Relaxed structures: Hf2ZrTiO8

A uniaxial stress strained Hf2ZrTiO8 along [001]. Positive strain is tensile. Indices refer to the conventional cell of the ordered crystal (Cm). The atoms and the rest of the lattice relaxed, so that the only stress is the imposed one.

Hf2ZrTiO8 (Cm), relaxed in PBEsol (VASP):
{"group": "Cm", "cell": {"a": 11.034, "b": 3.938, "c": 7.847, "beta": 110.85}, "sites": [["Hf", "2a", 0.2434, 0, 0.8707], ["Hf", "2a", 0.4962, 0.5, 0], ["O", "2a", 0.04, 0, 0.764], ["O", "2a", 0.0433, 0, 0.2787], ["O", "2a", 0.1979, 0, 0.5973], ["O", "2a", 0.1987, 0, 0.1015], ["O", "2a", 0.2918, 0.5, 0.8971], ["O", "2a", 0.3122, 0.5, 0.405], ["O", "2a", 0.4488, 0, 0.9753], ["O", "2a", 0.4663, 0, 0.4821], ["Ti", "2a", 0.0036, 0, 0.4981], ["Zr", "2a", 0.2578, 0, 0.3802]]}

Hf2ZrTiO8 (Cm), -1.5% uniaxial strain along [001], relaxed in PBEsol (VASP):
{"group": "Cm", "cell": {"a": 11.112, "b": 3.942, "c": 7.73, "beta": 110.4}, "sites": [["Hf", "2a", 0.245, 0, 0.8715], ["Hf", "2a", 0.4952, 0.5, 0.9994], ["O", "2a", 0.0418, 0, 0.7644], ["O", "2a", 0.0439, 0, 0.2793], ["O", "2a", 0.1967, 0, 0.1009], ["O", "2a", 0.1969, 0, 0.5964], ["O", "2a", 0.293, 0.5, 0.8984], ["O", "2a", 0.3131, 0.5, 0.4051], ["O", "2a", 0.4478, 0, 0.9739], ["O", "2a", 0.4649, 0, 0.4819], ["Ti", "2a", 0.0022, 0, 0.4978], ["Zr", "2a", 0.2594, 0, 0.381]]}

Hf2ZrTiO8 (Cm), +1.5% uniaxial strain along [001], relaxed in PBEsol (VASP):
{"group": "Cm", "cell": {"a": 10.974, "b": 3.933, "c": 7.965, "beta": 111.32}, "sites": [["Hf", "2a", 0.2419, 0, 0.8701], ["Hf", "2a", 0.4971, 0.5, 0.0002], ["O", "2a", 0.0384, 0, 0.7639], ["O", "2a", 0.0427, 0, 0.2781], ["O", "2a", 0.1988, 0, 0.5982], ["O", "2a", 0.2005, 0, 0.1022], ["O", "2a", 0.2907, 0.5, 0.8959], ["O", "2a", 0.3113, 0.5, 0.4051], ["O", "2a", 0.4496, 0, 0.9766], ["O", "2a", 0.4676, 0, 0.4821], ["Ti", "2a", 0.005, 0, 0.498], ["Zr", "2a", 0.2564, 0, 0.3796]]}

Hf2ZrTiO8 (Cm), +3% uniaxial strain along [001], relaxed in PBEsol (VASP):
{"group": "Cm", "cell": {"a": 10.926, "b": 3.928, "c": 8.083, "beta": 111.8}, "sites": [["Hf", "2a", 0.2403, 0, 0.8697], ["Hf", "2a", 0.4979, 0.5, 0.9997], ["O", "2a", 0.0371, 0, 0.7645], ["O", "2a", 0.0421, 0, 0.2777], ["O", "2a", 0.1994, 0, 0.5991], ["O", "2a", 0.2021, 0, 0.1031], ["O", "2a", 0.2897, 0.5, 0.8946], ["O", "2a", 0.3106, 0.5, 0.4055], ["O", "2a", 0.4503, 0, 0.9785], ["O", "2a", 0.4689, 0, 0.4818], ["Ti", "2a", 0.0064, 0, 0.4967], ["Zr", "2a", 0.2552, 0, 0.3791]]}

Hf2ZrTiO8 (Cm), +3% uniaxial strain along [001], other dimensions held, relaxed in PBEsol (VASP):
{"group": "Cm", "cell": {"a": 11.077, "b": 3.938, "c": 8.083, "beta": 111.42}, "sites": [["Hf", "2a", 0.2407, 0, 0.87], ["Hf", "2a", 0.4978, 0.5, 0.9993], ["O", "2a", 0.0398, 0, 0.7663], ["O", "2a", 0.0437, 0, 0.2787], ["O", "2a", 0.1976, 0, 0.598], ["O", "2a", 0.2, 0, 0.1023], ["O", "2a", 0.2915, 0.5, 0.8951], ["O", "2a", 0.3119, 0.5, 0.4062], ["O", "2a", 0.4488, 0, 0.9779], ["O", "2a", 0.4667, 0, 0.4808], ["Ti", "2a", 0.0063, 0, 0.4962], ["Zr", "2a", 0.2553, 0, 0.3791]]}
